Crystal record: Cu2Ag3Sn (Cmmm)

Cu2Ag3Sn was derived from Cu2In3Sn (Cmmm; itself made from In by substitution) by replacing In by Ag.

Our DFT code relaxed the cell in r2SCAN, with our DFT code's soft PAW datasets, plane waves to 500 eV, Gaussian smearing of 0.1 eV. A copy was also relaxed with the hybrid HSE06 (our DFT code), PBEsol (our DFT code) and the machine-learned potential PET-OMAD-S.

Computing times, on virtual CPUs of a shared AMD EPYC server
Method | k-points | One run
r2SCAN (our DFT code) | 9×9×9 | 70 s on 1 CPU
r2SCAN (GPAW) | 9×9×9 | not given
PBEsol (our DFT code) | 9×9×9 | 46 s on 1 CPU
r2SCAN+SOC (our DFT code) | 9×9×9 | 74 s on 2 CPUs
HSE06 (our DFT code) | 7×7×7 | 37 s on 6 CPUs
PET-OMAD-S | n/a | under 1 s on 1 CPU
One run is the wall time to compute the 6-atom cell from scratch, at fixed geometry with those k-points, plus any analysis of its bands, orbitals and charges, which differs between methods.

The cell's proportions changed by 22% as it relaxed. HSE06 tends to make a metal's bands too wide and its moments too large, so a GGA is often nearer to measurement. The density of states is a broadened average over interpolated bands, and can be 20% or more from the value at the Fermi level itself.

The crystal is orthorhombic (Cmmm). Its primitive cell in POSCAR format:
Cu2Ag3Sn
1.0
2.0845 -5.5839 0
2.0845 5.5839 0
0 0 4.21
Cu Ag Sn
2 3 1
Direct
0.3277 0.6723 0.5
0.6723 0.3277 0.5
0.8267 0.1733 0
0.5 0.5 0
0.1733 0.8267 0
0 0 0.5

At 0 K, PBEsol finds no imaginary vibration at the zone centre. In r2SCAN it is unstable against its elements.

Property | r2SCAN | HSE06 | PBEsol | PET-OMAD-S
Formation energy (eV/atom) | 0.124 | 0.057 | 0.067 | 0.064
Volume per atom (Å³) | 16.33 | 16.74 | 15.89 | 15.84
Bulk modulus (GPa) | n/a | n/a | 118 | 110
Density of states at E_F (states/eV per atom) | 0.28 | 0.26 | 0.29 | n/a
Highest phonon at Γ (cm⁻¹) | n/a | n/a | 175 | 180

It has no band gap in r2SCAN. It has none in HSE06 either.